BeHg5Se4Te2 (P3m1)

BeHg5Se4Te2 was derived from MgCd5Se4Te2 (P3m1; itself made from CdSe by substitution) by replacing Cd by Hg, then replacing Mg by Be.

How was it computed?
Our DFT code relaxed the cell in r2SCAN, with our DFT code's soft PAW datasets, plane waves to 500 eV, Gaussian smearing of 0.02 eV. A copy was also relaxed with the hybrid HISS (our DFT code).

Computing times, on virtual CPUs of a shared AMD EPYC server
Method | k-points | One run
r2SCAN (our DFT code) | 7×7×1 | 82 s on 1 CPU
r2SCAN+SOC (our DFT code) | 7×7×1 | 1.8 min on 2 CPUs
HISS (our DFT code) | 4×4×1 | 78 s on 2 CPUs
One run is the wall time to compute the 12-atom cell from scratch, at fixed geometry with those k-points, plus any analysis of its bands, orbitals and charges, which differs between methods. Semilocal runs correct the energies, forces and stresses of HISS (our DFT code) for a coarse k-mesh, and a single run's time leaves them out.

A machine-learned potential finds that this structure, once disturbed, distorts and gains at least 48 meV per atom. Spin-orbit coupling is left out of the properties listed below, though the crystal holds Hg and Te. HISS is a doubly range-separated hybrid on PBE, with exact exchange only at middle range.

Where are the atoms?
data_BeHg5Se4Te2
_symmetry_space_group_name_H-M 'P3m1'
_symmetry_Int_Tables_number 156
_cell_length_a 4.335
_cell_length_b 4.335
_cell_length_c 21.722
_cell_angle_alpha 90
_cell_angle_beta 90
_cell_angle_gamma 120
loop_
_atom_site_label
_atom_site_fract_x
_atom_site_fract_y
_atom_site_fract_z
Be1 0.3333 0.6667 0.6593
Se1 0.6667 0.3333 0.2996
Se2 0.6667 0.3333 0.6334
Se3 0.3333 0.6667 0.4658
Se4 0.6667 0.3333 0.9481
Hg1 0.6667 0.3333 0.1786
Hg2 0.3333 0.6667 0.3438
Hg3 0.6667 0.3333 0.5106
Hg4 0.6667 0.3333 0.8272
Hg5 0.3333 0.6667 0.9926
Te1 0.3333 0.6667 0.1219
Te2 0.3333 0.6667 0.7709

What does the calculation predict?
Band gap (eV): r2SCAN gives 0.00, HISS gives 0.19
Formation energy (eV/atom): r2SCAN gives −0.217
Volume per atom (Å³): r2SCAN gives 29.46, HISS gives 28.82

It has no band gap in r2SCAN. The hybrid HSE06 in the program VASP has no result, as it failed a test of convergence. The hybrid HSE06 in our DFT code has no result, as its electronic state failed the program's own checks.

What is known of its stability?
At 0 K, r2SCAN finds no imaginary vibration at the zone centre, though the machine-learned potential PET-OMAD-S finds it unstable, with imaginary vibration in a supercell of 48 atoms (down to 50i cm⁻¹).